Monoclinic W7Fe6B8 from first principles

The starting structure is that of Ta7Ru6B8 (P6/m), with Ru replaced by Fe, and Ta replaced by W.

VASP relaxed the atoms and the lattice in PBE, with PBE PAW potentials (B, Fe_pv, W_sv), a 520 eV cutoff, Gaussian smearing of 0.1 eV and 4×4×9 k-points along the computed cell's own vectors. The spins are collinear and spin–orbit coupling is left out, so no moment has an orbital part. An atom's moment is the part within a sphere round it, so the atoms' moments needn't add up to the cell's. In a test, such moments on V to Ni lay typically 0.2 to 0.4 μB from measured ordered moments. In a test, a search of spin orders like the one below ended with antiparallel spins for three in four known antiferromagnets, and with parallel ones for seven in eight ferromagnets.

Computing times, on virtual CPUs of a shared Intel Xeon server
Method | k-points | Work | Runs | Total CPU time
PBE (VASP) | 4×4×9 | 1 cell of 21 atoms, relaxed | 7 | 5.1 h
A total includes any relaxation, mostly from another method's geometry, and further runs for band edges, spin states, other properties or references, whose cells and meshes can differ.

The relaxed crystal lies within 0.1 Å of the higher symmetry P6/m. In a test of crystals so near a higher symmetry, about one in twenty had stopped over 1 meV per atom short of its minimum. The PBE formation energy is against the pure elements, each relaxed by the same method, and has no fitted corrections. In a test on known compounds, such values lay typically 0.05 eV per atom from measured enthalpies, and over 0.18 in one case of ten. It doesn't show whether the crystal is stable against other compounds.

The crystal is monoclinic (P2/m). Its 21-atom cell in POSCAR format:
W7Fe6B8
1.0
8.9257 0.0124 0
-4.4521 7.7171 0
0 0 3.1338
B Fe W
8 6 7
Direct
0.3333 0.6661 0
0.6667 0.3339 0
0.9274 0.7647 0.5
0.2345 0.1622 0.5
0.8373 0.0724 0.5
0.0726 0.2353 0.5
0.7655 0.8378 0.5
0.1627 0.9276 0.5
0.8458 0.4809 0.5
0.5179 0.3638 0.5
0.6362 0.1557 0.5
0.1542 0.5191 0.5
0.4821 0.6362 0.5
0.3638 0.8443 0.5
0 0 0
0.6282 0.9152 0
0.0845 0.7128 0
0.2869 0.3712 0
0.3718 0.0848 0
0.9155 0.2872 0
0.7131 0.6288 0

Spin moments in μB, in the same order of atoms:
PBE: 0.01 −0.01 0.00 −0.01 0.01 0.00 0.01 −0.01 1.34 1.30 −1.31 −1.34 −1.30 1.31 0.00 −0.07 0.03 −0.03 0.07 −0.03 0.03

Net spin moment of the 21-atom cell: PBE gives 0.00 μB
Formation energy: PBE gives −0.323 eV/atom
Volume: PBE gives 10.29 Å³ per atom

In PBE the state given has antiparallel spins that cancel, and no gap or one of under 0.1 eV. Its spins started with sizes of 3 μB on Fe. The crystal was first relaxed from a start with parallel spins, and two other patterns of signs were then tried at that geometry. The lower lay 42 meV per atom of Fe below the first state, so it was relaxed in its turn and is the one given. The first had parallel spins, with a net moment of 5.93 μB for this cell. An order that wasn't tried may lie lower. The relaxation kept the symmetry of the atoms and their starting spins. Any distortions of under 0.02 Å were then averaged out. The crystal started in the space group P6/m and ended in P2/m. That change may belong to this one state at 0 K, and need not be seen in a sample.